Computed properties of ZnPbAsSb (Cc)

This crystal was built from ZnSnAsSb (Cc) by replacing Sn by Pb.

How was it computed?
Structure relaxed by r2SCAN in a DFT program. Relaxed separately: PBEsol and the machine-learned potential PET-MAD-S 1.6.

Computing times, on virtual CPUs of a shared AMD EPYC server
Method | k-points | One run
r2SCAN | 7×7×7 | 4.5 min on 1 CPU
PBEsol | 7×7×7 | 2.8 min on 1 CPU
r2SCAN+SOC | 7×7×7 | 3.7 min on 6 CPUs
HSEsol+SOC | 4×4×4 | 5.5 min on 8 CPUs
HSE06 | 7×7×7 | 1.9 min on 12 CPUs
PET-MAD-S 1.6 | n/a | under 1 s on 1 CPU
One run is the wall time to compute the 8-atom cell from scratch, at fixed geometry with those k-points, plus any analysis of its bands, orbitals and charges, which differs between methods.

The density of states is a broadened average over interpolated bands, and can be 20% or more from the value at the Fermi level itself.

Where are the atoms?
The crystal is monoclinic (Cc). Its primitive cell in extended XYZ format, in Å:
8
Lattice="4.3678 -4.3688 -0.0084 4.3678 4.3688 -0.0084 -4.3639 0 6.2311" pbc="T T T"
Zn 0.002 -3.139 6.219
Zn 2.184 3.139 3.104
As 4.64 -1.248 1.538
As 2.458 1.248 4.654
Pb 2.403 -1.02 3.11
Pb 4.584 1.02 -0.006
Sb -2.239 0.913 4.68
Sb -0.057 -0.913 1.564

What does the calculation predict?
Property | r2SCAN | PBEsol | PET-MAD-S 1.6
Formation energy (eV/atom) | −0.071 | 0.060 | −0.068
Volume per atom (Å³) | 29.69 | 29.19 | 29.58
Bulk modulus (GPa) | n/a | n/a | 48
Density of states at E_F (states/eV per atom) | 0.06 | 0.10 | n/a
Highest phonon at Γ (cm⁻¹) | 230 | 236 | 240

It has no band gap in r2SCAN.

What is known of its stability?
At 0 K, r2SCAN finds no imaginary vibration at the zone centre.